Relaxed structures: KZnBi

Films of KZnBi with (100) faces were cut to different thicknesses. Each has the bulk's composition, and bare surfaces. Indices refer to the conventional cell of the ordered crystal (P4/nmm). The in-plane lattice was held at the bulk's, and all atoms relaxed.

KZnBi (P4/nmm), relaxed in PBEsol (GPAW):
{"group": "P4/nmm", "origin": 2, "cell": {"a": 4.705, "c": 8.042}, "sites": [["Bi", "2c", 0.25, 0.25, 0.8008], ["K", "2c", 0.25, 0.25, 0.331], ["Zn", "2a", 0.25, 0.75, 0]]}

The (100) surface of KZnBi (P4/nmm), 4.7 Å film, relaxed in PBEsol (GPAW):
6
Lattice="4.7048 0 0 0 8.0422 0 0 0 15.3596" pbc="T T F"
K 0 2.752 6.253
Bi 0 6.403 6.386
Zn 2.352 7.787 6.962
Zn 0 0.255 8.397
Bi 2.352 1.64 8.973
K 2.352 5.29 9.107

The (100) surface of KZnBi (P4/nmm), 7.1 Å film, relaxed in PBEsol (GPAW):
9
Lattice="4.7048 0 0 0 8.0422 0 0 0 17.7192" pbc="T T F"
K 0 2.495 6.223
Bi 0 6.717 6.273
Zn 2.352 7.907 6.938
Bi 2.352 1.833 8.86
K 2.352 5.278 8.86
Zn 0 7.96 8.86
Zn 2.352 7.907 10.782
Bi 0 6.717 11.446
K 0 2.495 11.496

The (100) surface of KZnBi (P4/nmm), 9.4 Å film, relaxed in PBEsol (GPAW):
12
Lattice="4.7048 0 0 0 8.0422 0 0 0 20.0787" pbc="T T F"
K 0 2.443 6.264
Bi 0 6.566 6.274
Zn 2.352 7.815 6.894
K 2.352 5.256 8.834
Zn 0 7.979 8.77
Bi 2.352 1.644 8.903
K 0 2.786 11.244
Bi 0 6.398 11.176
Zn 2.352 0.063 11.309
Zn 0 0.228 13.185
Bi 2.352 1.476 13.805
K 2.352 5.599 13.815

The (100) surface of KZnBi (P4/nmm), 11.8 Å film, relaxed in PBEsol (GPAW):
15
Lattice="4.7048 0 0 0 8.0422 0 0 0 22.4383" pbc="T T F"
K 0 2.515 6.254
Bi 0 6.622 6.286
Zn 2.352 7.876 6.876
Zn 0 8.017 8.78
Bi 2.352 1.729 8.858
K 2.352 5.323 8.861
Zn 2.352 0.052 11.219
K 0 2.674 11.219
Bi 0 6.547 11.219
Bi 2.352 1.729 13.58
K 2.352 5.323 13.578
Zn 0 8.017 13.658
Zn 2.352 7.876 15.563
K 0 2.515 16.184
Bi 0 6.622 16.152
